Relaxed structures: Ga5PSb4

Hydrostatic pressure was applied to Ga5PSb4. The atoms and the lattice relaxed at each pressure.

Ga5PSb4 (P4/mmm), unstable to distortion according to a learned potential, relaxed in rev-vdW-DF2 (VASP):
{"group": "P4/mmm", "cell": {"a": 3.655, "c": 16.516}, "sites": [["Ga", "1b", 0, 0, 0.5], ["Ga", "2g", 0, 0, 0.0801], ["Ga", "2g", 0, 0, 0.2914], ["P", "1c", 0.5, 0.5, 0], ["Sb", "2h", 0.5, 0.5, 0.1821], ["Sb", "2h", 0.5, 0.5, 0.395]]}

Ga5PSb4 (P4/mmm), at 1.5 GPa, relaxed in r2SCAN (our DFT code) (doubtful):
{"group": "P4/mmm", "cell": {"a": 3.588, "c": 16.439}, "sites": [["Ga", "1b", 0, 0, 0.5], ["Ga", "2g", 0, 0, 0.0791], ["Ga", "2g", 0, 0, 0.2908], ["P", "1c", 0.5, 0.5, 0], ["Sb", "2h", 0.5, 0.5, 0.1821], ["Sb", "2h", 0.5, 0.5, 0.3933]]}

Ga5PSb4 (P4/mmm), at 1.5 GPa, relaxed in LDA (our DFT code):
{"group": "P4/mmm", "cell": {"a": 3.506, "c": 16.273}, "sites": [["Ga", "1b", 0, 0, 0.5], ["Ga", "2g", 0, 0, 0.0791], ["Ga", "2g", 0, 0, 0.2908], ["P", "1c", 0.5, 0.5, 0], ["Sb", "2h", 0.5, 0.5, 0.1847], ["Sb", "2h", 0.5, 0.5, 0.3942]]}

Ga5PSb4 (P4/mmm), at 3 GPa, relaxed in r2SCAN (our DFT code) (doubtful):
{"group": "P4/mmm", "cell": {"a": 3.546, "c": 16.411}, "sites": [["Ga", "1b", 0, 0, 0.5], ["Ga", "2g", 0, 0, 0.0789], ["Ga", "2g", 0, 0, 0.2909], ["P", "1c", 0.5, 0.5, 0], ["Sb", "2h", 0.5, 0.5, 0.1844], ["Sb", "2h", 0.5, 0.5, 0.3936]]}

Ga5PSb4 (P4/mmm), at 3 GPa, relaxed in LDA (our DFT code):
{"group": "P4/mmm", "cell": {"a": 3.481, "c": 16.188}, "sites": [["Ga", "1b", 0, 0, 0.5], ["Ga", "2g", 0, 0, 0.0792], ["Ga", "2g", 0, 0, 0.2908], ["P", "1c", 0.5, 0.5, 0], ["Sb", "2h", 0.5, 0.5, 0.1851], ["Sb", "2h", 0.5, 0.5, 0.3944]]}

Ga5PSb4 (P4/mmm), at 4.5 GPa, relaxed in r2SCAN (our DFT code) (doubtful):
{"group": "P4/mmm", "cell": {"a": 3.52, "c": 16.314}, "sites": [["Ga", "1b", 0, 0, 0.5], ["Ga", "2g", 0, 0, 0.079], ["Ga", "2g", 0, 0, 0.2906], ["P", "1c", 0.5, 0.5, 0], ["Sb", "2h", 0.5, 0.5, 0.1849], ["Sb", "2h", 0.5, 0.5, 0.394]]}

Ga5PSb4 (P4/mmm), at 4.5 GPa, relaxed in LDA (our DFT code):
{"group": "P4/mmm", "cell": {"a": 3.46, "c": 16.101}, "sites": [["Ga", "1b", 0, 0, 0.5], ["Ga", "2g", 0, 0, 0.0792], ["Ga", "2g", 0, 0, 0.2908], ["P", "1c", 0.5, 0.5, 0], ["Sb", "2h", 0.5, 0.5, 0.1853], ["Sb", "2h", 0.5, 0.5, 0.3945]]}

Ga5PSb4 (P4/mmm), at 6 GPa, relaxed in r2SCAN (our DFT code) (doubtful):
{"group": "P4/mmm", "cell": {"a": 3.498, "c": 16.226}, "sites": [["Ga", "1b", 0, 0, 0.5], ["Ga", "2g", 0, 0, 0.079], ["Ga", "2g", 0, 0, 0.2906], ["P", "1c", 0.5, 0.5, 0], ["Sb", "2h", 0.5, 0.5, 0.1851], ["Sb", "2h", 0.5, 0.5, 0.3942]]}

Ga5PSb4 (P4/mmm), at 6 GPa, relaxed in LDA (our DFT code):
{"group": "P4/mmm", "cell": {"a": 3.44, "c": 16.028}, "sites": [["Ga", "1b", 0, 0, 0.5], ["Ga", "2g", 0, 0, 0.0794], ["Ga", "2g", 0, 0, 0.291], ["P", "1c", 0.5, 0.5, 0], ["Sb", "2h", 0.5, 0.5, 0.1856], ["Sb", "2h", 0.5, 0.5, 0.3946]]}

Ga5PSb4 (P4/mmm), at 6 GPa, relaxed in rev-vdW-DF2 (VASP):
{"group": "P4/mmm", "cell": {"a": 3.509, "c": 16.303}, "sites": [["Ga", "1b", 0, 0, 0.5], ["Ga", "2g", 0, 0, 0.0796], ["Ga", "2g", 0, 0, 0.2908], ["P", "1c", 0.5, 0.5, 0], ["Sb", "2h", 0.5, 0.5, 0.1853], ["Sb", "2h", 0.5, 0.5, 0.3943]]}
